CdCo2O4 (Fd-3m)

The starting structure is Materials Project mp-756301.

Method
VASP relaxed the atoms and the lattice in PBE+U, with PBE PAW potentials (O, Co, Cd), a 520 eV cutoff, Gaussian smearing of 0.05 eV, U = 3.32 eV on Co d and 5×5×5 k-points along the computed cell's own vectors. r2SCAN was run once at that geometry, with no U, from the same starting spins. The spins are collinear and spin–orbit coupling is left out, so no moment has an orbital part. An atom's moment is the part within a sphere round it, so the atoms' moments needn't add up to the cell's.

Computing times, on virtual CPUs of a shared Intel Xeon server
Method | k-points | Work | Runs | Total CPU time
PBE+U (VASP) | 5×5×5 | 1 cell of 14 atoms, relaxed | 16 | 4.8 h
r2SCAN (VASP) | 5×5×5 | 1 cell of 14 atoms, fixed geometry | 1 | 6.4 min
A total includes any relaxation, mostly from another method's geometry, and further runs for band edges, spin states, other properties or references, whose cells and meshes can differ.

The PBE+U formation energy is against the pure elements, each relaxed by the same method but with no U on Co. It includes the fitted corrections of Wang et al. (2021) that the Materials Project uses: −0.687 eV for each O and −1.638 eV for each Co. In a test on known compounds, such values lay typically 0.05 eV per atom from measured enthalpies, and over 0.18 in one case of ten. It doesn't show whether the crystal is stable against other compounds.

Structure
The crystal is cubic, Fd-3m (No. 227, origin choice 1), with a = 8.442 Å. These and the sites are of the conventional cell, and the computed one has 14 atoms.

Element | Site | Position | Spin moment in PBE+U (μB) | Spin moment in r2SCAN (μB)
O | 32e | 0.1463, 0.1463, 0.3537 | 0.00 | 0.00
Co | 16c | 0.1250, 0.1250, 0.1250 | 0.00 | 0.00
Cd | 8b | 0, 0, 1/2 | 0.00 | 0.00

Results
Property | Method and value
Net spin moment of the 14-atom cell | PBE+U gives 0.00 μB, r2SCAN gives 0.00 μB
Formation energy | PBE+U gives −1.348 eV/atom
Volume | PBE+U gives 10.74 Å³ per atom

In PBE+U the state given has no atom with a moment of 0.1 μB or more, and a gap at the computed k-points. Its spins started with sizes of 0.6 μB on Co. The crystal was first relaxed from a start with parallel spins, and two other patterns of signs were then tried at that geometry. Both ended with much the same moments as the first. An order that wasn't tried may lie lower. The same was done from high starting moments on Co, which ended 96 meV per atom higher, with up to 3.0 μB on Co. The relaxation kept the symmetry of the atoms and their starting spins. Any distortions of under 0.02 Å were then averaged out.